Relaxed structures: CsLiPb2Cl6

Hydrostatic pressure was applied to CsLiPb2Cl6. The atoms and the lattice relaxed at each pressure.

CsLiPb2Cl6 (P4/mmm), at 1.5 GPa, relaxed in PBE (VASP):
{"group": "P4/mmm", "cell": {"a": 5.562, "c": 11.201}, "sites": [["Cl", "1a", 0, 0, 0], ["Cl", "1b", 0, 0, 0.5], ["Cl", "4i", 0, 0.5, 0.2197], ["Cs", "1d", 0.5, 0.5, 0.5], ["Li", "1c", 0.5, 0.5, 0], ["Pb", "2g", 0, 0, 0.244]]}

CsLiPb2Cl6 (P4/mmm), at 3 GPa, relaxed in PBE (VASP):
{"group": "P4/mmm", "cell": {"a": 5.447, "c": 11.06}, "sites": [["Cl", "1a", 0, 0, 0], ["Cl", "1b", 0, 0, 0.5], ["Cl", "4i", 0, 0.5, 0.2083], ["Cs", "1d", 0.5, 0.5, 0.5], ["Li", "1c", 0.5, 0.5, 0], ["Pb", "2g", 0, 0, 0.2434]]}

CsLiPb2Cl6 (P4/mmm), at 4.5 GPa, relaxed in PBE (VASP):
{"group": "P4/mmm", "cell": {"a": 5.34, "c": 10.967}, "sites": [["Cl", "1a", 0, 0, 0], ["Cl", "1b", 0, 0, 0.5], ["Cl", "4i", 0, 0.5, 0.1971], ["Cs", "1d", 0.5, 0.5, 0.5], ["Li", "1c", 0.5, 0.5, 0], ["Pb", "2g", 0, 0, 0.2432]]}

CsLiPb2Cl6 (P4/mmm), at 6 GPa, relaxed in PBE (VASP):
{"group": "P4/mmm", "cell": {"a": 5.244, "c": 10.901}, "sites": [["Cl", "1a", 0, 0, 0], ["Cl", "1b", 0, 0, 0.5], ["Cl", "4i", 0, 0.5, 0.188], ["Cs", "1d", 0.5, 0.5, 0.5], ["Li", "1c", 0.5, 0.5, 0], ["Pb", "2g", 0, 0, 0.2434]]}
